Relaxed structures: ZrGeO4

In ZrGeO4, one Zr atom in 8 was replaced by Ga or Rh. All runs used one cell of 48 atoms, in which the atoms and the lattice relaxed.

ZrGeO4 (I41/a), relaxed in r2SCAN+rVV10:
{"group": "I4_1/a", "origin": 2, "cell": {"a": 4.864, "c": 10.557}, "sites": [["Ge", "4a", 0, 0.25, 0.125], ["O", "16f", 0.1721, 0.4836, 0.793], ["Zr", "4b", 0, 0.25, 0.625]]}

ZrGeO4 (I41/a), relaxed in B3LYP:
{"group": "I4_1/a", "origin": 2, "cell": {"a": 4.9, "c": 10.687}, "sites": [["Ge", "4a", 0, 0.25, 0.125], ["O", "16f", 0.1714, 0.4827, 0.7944], ["Zr", "4b", 0, 0.25, 0.625]]}

Ga substituting for Zr in ZrGeO4 (I41/a), 1 in 8, spin-polarized, relaxed in r2SCAN:
{"group": "I-4", "cell": {"a": 6.856, "c": 21.276}, "sites": [["Ga", "2d", 0, 0.5, 0.75], ["Ge", "4e", 0, 0, 0.2511], ["Ge", "4f", 0, 0.5, 0.0008], ["Ge", "8g", 0.2496, 0.7498, 0.3746], ["O", "8g", 0.0291, 0.7067, 0.3333], ["O", "8g", 0.03, 0.2049, 0.0842], ["O", "8g", 0.0305, 0.7044, 0.835], ["O", "8g", 0.0308, 0.2022, 0.5844], ["O", "8g", 0.0453, 0.7808, 0.2091], ["O", "8g", 0.0457, 0.7718, 0.7106], ["O", "8g", 0.0469, 0.2808, 0.9596], ["O", "8g", 0.0469, 0.2799, 0.459], ["Zr", "2a", 0, 0, 0], ["Zr", "2b", 0, 0, 0.5], ["Zr", "2c", 0, 0.5, 0.25], ["Zr", "8g", 0.2459, 0.2525, 0.8746]]}

Ga substituting for Zr in ZrGeO4 (I41/a), 1 in 8, spin-polarized, relaxed in PBEsol:
{"group": "I-4", "cell": {"a": 6.851, "c": 21.155}, "sites": [["Ga", "2d", 0, 0.5, 0.75], ["Ge", "4e", 0, 0, 0.2512], ["Ge", "4f", 0, 0.5, 0.0008], ["Ge", "8g", 0.2498, 0.2501, 0.6258], ["O", "8g", 0.0277, 0.7069, 0.3327], ["O", "8g", 0.0285, 0.7055, 0.8342], ["O", "8g", 0.0294, 0.2055, 0.0834], ["O", "8g", 0.03, 0.2029, 0.5835], ["O", "8g", 0.044, 0.7793, 0.2083], ["O", "8g", 0.0446, 0.7716, 0.7095], ["O", "8g", 0.0468, 0.2796, 0.9589], ["O", "8g", 0.0469, 0.2788, 0.4583], ["Zr", "2a", 0, 0, 0], ["Zr", "2b", 0, 0, 0.5], ["Zr", "2c", 0, 0.5, 0.25], ["Zr", "8g", 0.2464, 0.2522, 0.8744]]}

Ga substituting for Zr in ZrGeO4 (I41/a), 1 in 8, spin-polarized, relaxed in r2SCAN+rVV10:
{"group": "I-4", "cell": {"a": 6.845, "c": 21.187}, "sites": [["Ga", "2d", 0, 0.5, 0.75], ["Ge", "4e", 0, 0, 0.2511], ["Ge", "4f", 0, 0.5, 0.0007], ["Ge", "8g", 0.2498, 0.75, 0.3746], ["O", "8g", 0.0292, 0.7069, 0.333], ["O", "8g", 0.0302, 0.2049, 0.0841], ["O", "8g", 0.0305, 0.704, 0.8346], ["O", "8g", 0.0309, 0.2023, 0.5842], ["O", "8g", 0.0452, 0.7809, 0.2088], ["O", "8g", 0.0457, 0.7718, 0.7105], ["O", "8g", 0.0468, 0.2808, 0.9593], ["O", "8g", 0.0469, 0.28, 0.4587], ["Zr", "2a", 0, 0, 0], ["Zr", "2b", 0, 0, 0.5], ["Zr", "2c", 0, 0.5, 0.25], ["Zr", "8g", 0.246, 0.2524, 0.8746]]}

Rh substituting for Zr in ZrGeO4 (I41/a), 1 in 8, spin-polarized, relaxed in r2SCAN (doubtful: the cells may differ in a second way, such as a distortion that only some of them made, so their differences needn't come from the stated change):
48
Lattice="4.8607 -4.9137 0 4.8106 4.8639 0 4.8356 -0.0249 10.6297" pbc="T T T"
Ge 2.426 -2.413 0.028
Ge 2.401 2.393 0.028
O 3.702 -3.314 0.872
O 5.985 -1.62 0.872
O 3.665 1.521 0.921
O 5.972 3.323 0.921
O 5.975 -4.051 1.808
O 3.712 -0.882 1.808
O 8.548 -0.89 1.828
O 5.95 0.82 1.828
Zr 4.844 -2.467 2.644
Ge 2.413 -0.01 2.638
Ge 7.249 -0.035 2.652
Zr 4.819 2.422 2.664
O 6.423 -1.318 3.55
O 8.075 1.248 3.55
O 3.236 1.282 3.552
O 6.402 3.562 3.552
O 5.682 -3.586 4.461
O 4.006 -1.347 4.461
O 8.868 -1.342 4.481
O 5.63 1.273 4.481
Zr 7.255 -2.437 5.321
Ge 4.848 -0.068 5.316
Ge 9.65 -0.001 5.316
Zr 7.243 2.367 5.321
O 8.36 -4.125 6.161
O 6.147 -0.868 6.187
O 10.999 -0.858 6.161
O 8.351 0.798 6.187
O 8.419 -1.646 7.098
O 6.079 1.576 7.098
O 10.92 1.575 7.107
O 8.388 3.219 7.107
Rh 12.085 -0.06 7.567
Ge 9.679 -2.492 8.048
Zr 7.249 -0.035 7.98
Ge 9.654 2.397 8.091
O 8.752 -3.87 8.77
O 10.607 -1.113 8.77
O 5.704 -1.134 8.853
O 8.794 1.064 8.853
O 8.159 -1.216 9.74
O 6.339 1.146 9.74
O 11.123 1.229 9.833
O 8.186 3.565 9.833
Zr 14.441 -0.097 10.619
Zr 9.728 -0.022 10.619

Rh substituting for Zr in ZrGeO4 (I41/a), 1 in 8, spin-polarized, relaxed in PBEsol (doubtful: the cells may differ in a second way, such as a distortion that only some of them made, so their differences needn't come from the stated change):
48
Lattice="4.8393 -4.9033 0 4.801 4.865 0 4.8201 -0.0191 10.5915" pbc="T T T"
Ge 2.413 -2.399 0.037
Ge 2.398 2.385 0.037
O 5.971 -1.589 0.876
O 3.644 1.491 0.946
O 8.48 1.537 0.876
O 5.969 3.36 0.946
O 5.946 -4.021 1.78
O 3.704 -0.896 1.78
O 8.518 -0.895 1.801
O 5.934 0.842 1.801
Zr 4.825 -2.459 2.64
Ge 2.406 -0.007 2.617
Ge 7.226 -0.026 2.646
Zr 4.806 2.425 2.66
O 6.386 -1.311 3.545
O 3.239 1.283 3.546
O 8.066 1.259 3.545
O 6.374 3.567 3.546
O 5.67 -3.569 4.429
O 3.98 -1.348 4.429
O 8.818 -1.333 4.444
O 5.634 1.281 4.444
Zr 7.235 -2.44 5.306
Ge 4.837 -0.064 5.286
Ge 9.615 0.012 5.286
Zr 7.217 2.387 5.306
O 8.346 -4.084 6.134
O 10.945 -0.872 6.134
O 6.135 -0.875 6.17
O 8.317 0.823 6.17
O 8.389 -1.629 7.072
O 6.063 1.576 7.072
O 10.874 1.559 7.092
O 8.378 3.254 7.092
Rh 12.046 -0.045 7.519
Zr 7.226 -0.026 7.93
Ge 9.645 -2.478 8.054
Ge 9.626 2.406 8.141
O 8.678 -3.9 8.742
O 10.613 -1.056 8.742
O 5.709 -1.088 8.836
O 8.743 1.036 8.836
O 8.176 -1.239 9.679
O 6.275 1.187 9.679
O 11.013 1.314 9.779
O 8.24 3.498 9.779
Zr 14.396 -0.08 10.586
Zr 9.696 -0.011 10.586

Rh substituting for Zr in ZrGeO4 (I41/a), 1 in 8, spin-polarized, relaxed in r2SCAN+rVV10 (doubtful: the cells may differ in a second way, such as a distortion that only some of them made, so their differences needn't come from the stated change):
48
Lattice="4.8519 -4.9044 0 4.8031 4.8559 0 4.8275 -0.0243 10.5867" pbc="T T T"
Ge 2.422 -2.411 0.026
Ge 2.397 2.391 0.026
O 3.695 -3.308 0.872
O 5.975 -1.616 0.872
O 3.658 1.521 0.92
O 5.963 3.316 0.92
O 5.965 -4.045 1.795
O 3.706 -0.879 1.795
O 8.532 -0.888 1.815
O 5.941 0.82 1.815
Zr 4.835 -2.462 2.634
Ge 2.409 -0.01 2.627
Ge 7.237 -0.034 2.641
Zr 4.811 2.418 2.654
O 6.413 -1.315 3.539
O 8.061 1.247 3.539
O 3.23 1.279 3.543
O 6.392 3.557 3.543
O 5.672 -3.58 4.438
O 3.999 -1.344 4.438
O 8.854 -1.338 4.459
O 5.62 1.27 4.459
Zr 7.244 -2.433 5.301
Ge 4.839 -0.068 5.297
Ge 9.635 0 5.297
Zr 7.23 2.365 5.301
O 8.344 -4.117 6.141
O 10.982 -0.855 6.141
O 6.137 -0.866 6.167
O 8.337 0.798 6.167
O 8.408 -1.642 7.066
O 6.065 1.574 7.066
O 10.899 1.573 7.076
O 8.378 3.215 7.076
Rh 12.064 -0.058 7.545
Zr 7.237 -0.034 7.947
Ge 9.663 -2.486 8.021
Ge 9.638 2.394 8.059
O 8.735 -3.865 8.739
O 10.59 -1.107 8.739
O 5.696 -1.133 8.823
O 8.778 1.065 8.823
O 8.149 -1.217 9.694
O 6.325 1.149 9.694
O 11.108 1.226 9.782
O 8.169 3.562 9.782
Zr 14.417 -0.095 10.576
Zr 9.712 -0.021 10.576

Rh substituting for Zr in ZrGeO4 (I41/a), 1 in 8, spin-polarized, relaxed in B3LYP (doubtful: the cells may differ in a second way, such as a distortion that only some of them made, so their differences needn't come from the stated change):
48
Lattice="4.8915 -4.9441 0 4.8331 4.8861 0 4.8623 -0.029 10.7487" pbc="T T T"
Ge 2.443 -2.425 0.035
Ge 2.411 2.401 0.035
O 3.734 -3.33 0.871
O 6.011 -1.638 0.871
O 3.69 1.529 0.923
O 5.996 3.333 0.923
O 6.012 -4.078 1.846
O 3.733 -0.89 1.846
O 8.601 -0.897 1.868
O 5.977 0.815 1.868
Zr 4.872 -2.484 2.67
Ge 2.427 -0.012 2.673
Ge 7.289 -0.041 2.685
Zr 4.843 2.431 2.693
O 6.463 -1.336 3.581
O 3.253 1.292 3.582
O 8.115 1.254 3.581
O 6.434 3.57 3.582
O 5.714 -3.608 4.522
O 4.031 -1.36 4.522
O 8.921 -1.36 4.546
O 5.657 1.278 4.546
Zr 7.293 -2.45 5.376
Ge 4.872 -0.072 5.375
Ge 9.706 -0.011 5.375
Zr 7.285 2.368 5.376
O 8.399 -4.16 6.22
O 6.18 -0.875 6.244
O 11.071 -0.867 6.22
O 8.398 0.793 6.244
O 8.459 -1.661 7.185
O 6.119 1.579 7.185
O 10.985 1.575 7.187
O 8.426 3.229 7.187
Rh 12.151 -0.07 7.639
Ge 9.735 -2.513 8.119
Zr 7.289 -0.041 8.072
Ge 9.706 2.402 8.157
O 8.804 -3.899 8.844
O 10.665 -1.127 8.844
O 5.73 -1.152 8.937
O 8.848 1.07 8.937
O 8.196 -1.217 9.864
O 6.381 1.135 9.864
O 11.192 1.212 9.979
O 8.219 3.592 9.979
Zr 14.519 -0.114 10.74
Zr 9.784 -0.026 10.74
